Relaxed structures: TiMoSi2

Films of TiMoSi2 with (010) faces were cut to different thicknesses. Each has the bulk's composition, and bare surfaces. Indices refer to the conventional cell of the ordered crystal (P21/m). The in-plane lattice was held at the bulk's, and all atoms relaxed.

TiMoSi2 (P21/m), relaxed in LDA (VASP):
{"group": "P2_1/m", "cell": {"a": 4.807, "b": 3.958, "c": 5.872, "beta": 91.24}, "sites": [["Mo", "2e", 0.1464, 0.25, 0.8194], ["Si", "2e", 0.1447, 0.75, 0.5563], ["Si", "2e", 0.3421, 0.75, 0.0353], ["Ti", "2e", 0.3579, 0.25, 0.3279]]}

The (010) surface of TiMoSi2 (P21/m), 4.0 Å film, relaxed in LDA (VASP):
8
Lattice="5.8719 -0.0001 0 -0.1036 4.8056 0 0 0 14.9782" pbc="T T F"
Si 2.962 3.98 6.037
Ti 1.982 1.665 6.449
Si 5.187 2.856 6.395
Mo 4.697 0.569 7.282
Mo 1.071 4.237 7.696
Ti 3.786 3.14 8.529
Si 0.581 1.95 8.583
Si 2.807 0.826 8.941

The (010) surface of TiMoSi2 (P21/m), 5.9 Å film, relaxed in LDA (VASP):
12
Lattice="5.8719 -0.0001 0 -0.1036 4.8056 0 0 0 16.9564" pbc="T T F"
Si 5.422 3.094 6.4
Si 2.698 4.105 6.448
Ti 1.902 1.741 6.688
Mo 4.896 0.642 6.908
Si 3.11 0.572 8.478
Si 0.259 1.951 8.478
Ti 3.816 2.958 8.478
Mo 0.85 4.271 8.478
Mo 4.896 0.642 10.048
Ti 1.902 1.741 10.269
Si 2.698 4.105 10.508
Si 5.422 3.094 10.557

The (010) surface of TiMoSi2 (P21/m), 7.9 Å film, relaxed in LDA (VASP):
16
Lattice="5.8719 -0.0001 0 -0.1036 4.8056 0 0 0 18.9346" pbc="T T F"
Si 5.345 2.987 6.392
Si 2.722 4.094 6.464
Mo 4.919 0.559 6.731
Ti 1.915 1.738 6.787
Mo 0.919 4.141 8.345
Si 3.294 0.632 8.525
Si 0.151 1.707 8.53
Ti 3.869 3.044 8.605
Ti 1.899 1.762 10.33
Si 5.617 3.099 10.405
Si 2.474 4.173 10.409
Mo 4.849 0.665 10.59
Ti 3.853 3.068 12.148
Mo 0.849 4.247 12.204
Si 3.047 0.711 12.471
Si 0.423 1.819 12.542
